Computed properties of FeSbS2Te2 (P-6m2)

FeSbS2Te2 was built from FeNbS2Te2 (P-6m2; itself made from WTe2 by substitution) by replacing Nb by Sb.

We optimised the atoms and lattice with plane-wave rev-vdW-DF2 in VASP, keeping the symmetry. We then ran SCAN (GPAW) on the result.

Computing times, on virtual CPUs of a shared server
Method | k-points | One run
rev-vdW-DF2 (VASP) | 14×14×3 | not given
SCAN (GPAW) | 14×14×3 | 5.3 min on 8 CPUs
One run is the wall time to compute the 6-atom cell from scratch, at fixed geometry with those k-points, plus any analysis of its bands, orbitals and charges, which differs between methods.

A machine-learned potential finds that this structure, once disturbed, distorts and gains at least 151 meV per atom. The density of states is a broadened average over interpolated bands, and can be 20% or more from the value at the Fermi level itself. The formation energy's elemental references include the S8 molecule. The spins were started parallel, and another order may lie lower.

{"space_group": "P-6m2 (No. 187)", "abc_angstrom": [3.265, 3.265, 14.473], "angles": [90, 90, 120], "sites": [["S", "2i", 0.6667, 0.3333, 0.4092], ["Fe", "1b", 0, 0, 0.5], ["Sb", "1e", 0.6667, 0.3333, 0], ["Te", "2g", 0, 0, 0.1945]]}

Property | Method and value
Formation energy (eV/atom) | rev-vdW-DF2 gives −0.043
Spin moment per atom (μB) | rev-vdW-DF2 gives 0.22, SCAN gives 0.33
Volume per atom (Å³) | rev-vdW-DF2 gives 22.27
Density of states at E_F (states/eV per atom) | rev-vdW-DF2 gives 0.65, SCAN gives 0.57

It has no band gap in rev-vdW-DF2, and the states at the Fermi level are mainly Fe d and Te p. LDA in the program GPAW has no result, as it didn't converge within the allowed steps.